Relaxed structures: Ti3Ni4

In Ti3Ni4, one Ti atom in 12 was replaced by Zr, Hf or Ta. All runs used one cell of 28 atoms, in which the atoms and the lattice relaxed.

Zr substituting for Ti in Ti3Ni4 (R-3), 1 in 12, relaxed in r2SCAN:
28
Lattice="0.0293 -6.4987 -3.3484 5.5925 -3.2521 3.3045 -5.6323 -3.2411 3.3817" pbc="T T T"
Ni 0.012 -6.499 -0.819
Ni 1.789 -8.522 0.158
Ni -2.717 -7.017 0.217
Ni 0.932 -3.954 0.224
Ti 2.263 -6.085 0.541
Ti -0.751 -8.567 0.576
Ti -1.461 -4.783 0.584
Ti 3.301 -10.155 1.102
Ti -4.857 -7.67 1.122
Ti 1.49 -1.723 1.071
Ni 3.851 -7.715 1.433
Ni -2.866 -9.232 1.504
Ni -0.868 -2.544 1.452
Ni 0.08 -6.37 1.696
Ni 0.848 -10.271 1.828
Ni -3.792 -5.458 1.905
Ni 3.004 -3.733 1.873
Ti 4.902 -5.449 2.212
Zr -3.545 -2.878 2.222
Ti -1.447 -11.239 2.271
Ti 1.454 -8.185 2.768
Ti -2.193 -6.936 2.766
Ti 0.773 -4.289 2.757
Ni 2.695 -5.985 3.025
Ni -1.719 -4.432 3.148
Ni -0.892 -9.08 3.179
Ni 5.344 -3.364 3.388
Ni -0.178 -6.506 4.162

Zr substituting for Ti in Ti3Ni4 (R-3), 1 in 12, relaxed in PBEsol:
28
Lattice="0.0314 -6.4673 -3.3277 5.5705 -3.2383 3.2841 -5.6083 -3.2238 3.3611" pbc="T T T"
Ni 0.011 -6.47 -0.811
Ni 1.789 -8.485 0.157
Ni -2.696 -6.982 0.218
Ni 0.927 -3.932 0.22
Ti 2.246 -6.058 0.54
Ti -0.739 -8.533 0.572
Ti -1.456 -4.757 0.58
Ti 3.295 -10.111 1.097
Ti -4.836 -7.632 1.114
Ti 1.487 -1.71 1.064
Ni 3.837 -7.676 1.424
Ni -0.856 -2.532 1.446
Ni -2.855 -9.186 1.492
Ni 0.06 -6.35 1.689
Ni 0.851 -10.223 1.821
Ni -3.772 -5.425 1.891
Ni 2.992 -3.718 1.86
Ti 4.891 -5.424 2.195
Zr -3.53 -2.859 2.204
Ti -1.442 -11.186 2.258
Ti -2.19 -6.91 2.75
Ti 0.771 -4.277 2.741
Ti 1.454 -8.137 2.754
Ni 2.699 -5.952 3.008
Ni -1.713 -4.413 3.127
Ni -0.885 -9.032 3.155
Ni 5.331 -3.345 3.362
Ni -0.188 -6.472 4.143

Hf substituting for Ti in Ti3Ni4 (R-3), 1 in 12, relaxed in r2SCAN:
28
Lattice="0.024 -6.4918 -3.3459 5.5847 -3.2481 3.3096 -5.6206 -3.241 3.3766" pbc="T T T"
Ni 0.003 -6.492 -0.815
Ni 1.785 -8.518 0.161
Ni -2.714 -7.013 0.212
Ni 0.923 -3.949 0.221
Ti 2.252 -6.08 0.545
Ti -0.752 -8.563 0.579
Ti -1.473 -4.771 0.589
Ti 3.301 -10.145 1.101
Ti -4.849 -7.666 1.117
Ti 1.493 -1.722 1.068
Ni 3.839 -7.704 1.443
Ni -2.868 -9.23 1.499
Ni -0.874 -2.537 1.453
Ni 0.067 -6.355 1.696
Ni 0.853 -10.275 1.833
Ni -3.792 -5.44 1.901
Ni 3 -3.733 1.871
Ti 4.885 -5.446 2.214
Hf -3.52 -2.866 2.232
Ti -1.443 -11.237 2.273
Ti 1.444 -8.178 2.77
Ti -2.19 -6.931 2.765
Ti 0.773 -4.284 2.759
Ni 2.676 -5.977 3.038
Ni -1.718 -4.435 3.149
Ni -0.895 -9.078 3.176
Ni 5.366 -3.368 3.385
Ni -0.146 -6.498 4.169

Hf substituting for Ti in Ti3Ni4 (R-3), 1 in 12, relaxed in PBEsol:
28
Lattice="0.0274 -6.4625 -3.326 5.5627 -3.2355 3.2881 -5.598 -3.224 3.358" pbc="T T T"
Ni 0.003 -6.465 -0.809
Ni 1.784 -8.482 0.16
Ni -2.693 -6.979 0.214
Ni 0.919 -3.928 0.217
Ti 2.238 -6.053 0.543
Ti -0.74 -8.53 0.575
Ti -1.466 -4.747 0.586
Ti 3.293 -10.104 1.095
Ti -4.829 -7.629 1.11
Ti 1.489 -1.71 1.061
Ni 3.826 -7.668 1.432
Ni -0.862 -2.527 1.446
Ni -2.856 -9.185 1.49
Ni 0.053 -6.339 1.687
Ni 0.853 -10.228 1.824
Ni -3.772 -5.411 1.889
Ni 2.988 -3.718 1.858
Ti 4.875 -5.422 2.197
Hf -3.508 -2.849 2.216
Ti -1.439 -11.185 2.262
Ti -2.185 -6.906 2.75
Ti 0.77 -4.272 2.741
Ti 1.444 -8.133 2.755
Ni 2.679 -5.946 3.018
Ni -1.712 -4.417 3.13
Ni -0.886 -9.033 3.154
Ni 5.348 -3.349 3.359
Ni -0.159 -6.466 4.148

Ta substituting for Ti in Ti3Ni4 (R-3), 1 in 12, relaxed in r2SCAN:
28
Lattice="-0.0077 -6.4727 -3.3423 5.5905 -3.2241 3.3314 -5.5971 -3.2368 3.33" pbc="T T T"
Ni -0.006 -6.48 -0.838
Ni -0.044 -0.199 -0.007
Ni 1.791 -8.511 0.177
Ni -2.751 -6.991 0.2
Ni 0.887 -3.93 0.218
Ti -0.742 -8.524 0.564
Ti 2.204 -6.06 0.553
Ti -1.507 -4.753 0.56
Ti 3.357 -10.076 1.096
Ti -4.878 -7.658 1.09
Ti 1.514 -1.733 1.095
Ni -2.867 -9.211 1.437
Ni -0.901 -2.538 1.442
Ni 3.775 -7.628 1.473
Ni 0.002 -6.293 1.69
Ni 0.884 -10.282 1.85
Ni -3.83 -5.328 1.888
Ni 2.981 -3.733 1.864
Ti -1.424 -11.233 2.244
Ti 4.832 -5.431 2.212
Ta -3.418 -2.808 2.236
Ti -2.216 -6.912 2.727
Ti 1.412 -8.144 2.759
Ti 0.778 -4.263 2.772
Ni -0.918 -9.072 3.127
Ni 2.643 -5.935 3.109
Ni -1.734 -4.424 3.108
Ni -0.017 -6.456 4.161

Ta substituting for Ti in Ti3Ni4 (R-3), 1 in 12, relaxed in PBEsol:
28
Lattice="-0.0043 -6.442 -3.3223 5.5685 -3.2115 3.311 -5.5749 -3.2201 3.3133" pbc="T T T"
Ni -0.007 -6.45 -0.829
Ni -0.062 -0.172 0.004
Ni 1.785 -8.47 0.176
Ni -2.728 -6.96 0.2
Ni 0.886 -3.907 0.215
Ti -0.733 -8.493 0.561
Ti 2.195 -6.029 0.554
Ti -1.496 -4.731 0.558
Ti 3.34 -10.039 1.093
Ti -4.856 -7.616 1.084
Ti 1.505 -1.718 1.084
Ni -2.855 -9.165 1.434
Ni -0.889 -2.53 1.437
Ni 3.769 -7.596 1.459
Ni -0.005 -6.287 1.677
Ni 0.878 -10.235 1.841
Ni -3.802 -5.307 1.874
Ni 2.969 -3.716 1.854
Ti -1.424 -11.178 2.235
Ti 4.826 -5.401 2.199
Ta -3.41 -2.796 2.222
Ti 1.417 -8.102 2.745
Ti -2.207 -6.884 2.715
Ti 0.774 -4.252 2.753
Ni -0.906 -9.021 3.11
Ni 2.649 -5.907 3.089
Ni -1.727 -4.408 3.093
Ni -0.028 -6.424 4.14
